Relaxed structures: WMoTe4

The amount of Ta in a sheet of WMoTe4 was varied, by putting it in place of one Mo atom in cells of 36 and 24 atoms. In each cell the atoms and the in-plane lattice relaxed.

Ta substituting for Mo in a sheet of WMoTe4, 16.7% Ta, relaxed in PBE (VASP):
36
Lattice="10.4265 6.3657 0 -10.4265 6.3657 0 0 0 17.1551" pbc="T T F"
Te 0 4.425 6.465
Te -6.949 4.484 6.494
Te -3.481 4.479 6.492
Te 3.481 4.479 6.492
Te 6.949 4.484 6.494
Te 0 10.838 6.495
Te -1.743 1.361 7.088
Te 1.743 1.361 7.088
Te -5.213 7.724 7.089
Te -1.76 7.736 7.079
Te 1.76 7.736 7.079
Te 5.213 7.724 7.089
W -5.216 3.842 8.48
W -1.749 3.837 8.478
W 1.749 3.837 8.478
W 5.216 3.842 8.48
W -1.741 10.215 8.479
W 1.741 10.215 8.479
Mo -6.953 6.133 8.675
Mo -3.499 6.127 8.677
Ta 0 6.143 8.686
Mo 3.499 6.127 8.677
Mo 6.953 6.133 8.675
Mo 0 12.5 8.669
Te 0 2.249 10.047
Te -3.479 2.254 10.056
Te 3.479 2.254 10.056
Te -3.474 8.619 10.054
Te 3.474 8.619 10.054
Te 0 8.662 10.1
Te -8.691 5.499 10.652
Te -5.221 5.484 10.66
Te -1.771 5.476 10.693
Te 1.771 5.476 10.693
Te 5.221 5.484 10.66
Te 8.691 5.499 10.652

Ta substituting for Mo in a sheet of WMoTe4, 25% Ta, relaxed in PBE (VASP):
24
Lattice="6.915 6.3896 0 -6.915 6.3896 0 0 0 17.1551" pbc="T T F"
Te 0 4.441 6.458
Te -3.461 4.505 6.494
Te 3.461 4.505 6.494
Te 0 10.874 6.491
Te -5.181 7.762 7.075
Te -1.749 7.775 7.075
Te 1.749 7.775 7.075
Te 5.181 7.762 7.075
W -1.735 3.854 8.477
W 1.735 3.854 8.477
W -1.726 10.252 8.484
W 1.726 10.252 8.484
Mo -3.478 6.152 8.676
Ta 0 6.165 8.683
Mo 3.478 6.152 8.676
Mo 0 12.547 8.662
Te 0 2.249 10.048
Te -3.457 8.644 10.055
Te 3.457 8.644 10.055
Te 0 8.681 10.114
Te -5.196 5.516 10.657
Te -1.761 5.493 10.696
Te 1.761 5.493 10.696
Te 5.196 5.516 10.657
